Relaxed structures: TaCu

One point defect at a time was put into TaCu: Ta vacancy; Cu-on-Ta antisite; H interstitial. The perfect cell has 32 atoms. Its lattice was held, and the atoms relaxed.

A neutral Ta vacancy in TaCu (R-3m), 32-atom cell, relaxed in PBE (GPAW):
{"group": "R-3m", "cell": {"a": 11.206, "c": 13.894}, "sites": [["Cu", "3b", 0, 0, 0.5], ["Cu", "9d", 0, 0.5, 0.5], ["Cu", "18g", 0, 0.2498, 0.5], ["Cu", "18h", 0.082, 0.1641, 0.1647], ["Ta", "9e", 0, 0.5, 0], ["Ta", "18f", 0, 0.2477, 0], ["Ta", "18h", 0.0839, 0.1677, 0.6674]]}

A neutral Cu-on-Ta antisite in TaCu (R-3m), 32-atom cell, relaxed in PBE (GPAW):
{"group": "R-3m", "cell": {"a": 11.206, "c": 13.894}, "sites": [["Cu", "3a", 0, 0, 0], ["Cu", "3b", 0, 0, 0.5], ["Cu", "9d", 0, 0.5, 0.5], ["Cu", "18g", 0, 0.2498, 0.5], ["Cu", "18h", 0.0815, 0.163, 0.1634], ["Ta", "9e", 0, 0.5, 0], ["Ta", "18f", 0, 0.251, 0], ["Ta", "18h", 0.0831, 0.1662, 0.6678]]}

A neutral H interstitial in TaCu (R-3m), 32-atom cell, relaxed in PBE (GPAW):
{"group": "R3m", "cell": {"a": 11.206, "c": 13.894}, "sites": [["Cu", "3a", 0, 0, 0.2501], ["Cu", "9b", 0.0914, 0.1828, 0.9155], ["Cu", "9b", 0.1633, 0.0816, 0.5842], ["Cu", "9b", 0.1681, 0.3363, 0.5828], ["Cu", "18c", 0.0028, 0.2503, 0.2499], ["H", "3a", 0, 0, 0.9985], ["Ta", "3a", 0, 0, 0.7534], ["Ta", "9b", 0.0834, 0.1668, 0.4173], ["Ta", "9b", 0.1683, 0.0841, 0.0841], ["Ta", "9b", 0.1683, 0.3366, 0.0846], ["Ta", "18c", 0.0839, 0.417, 0.4155]]}
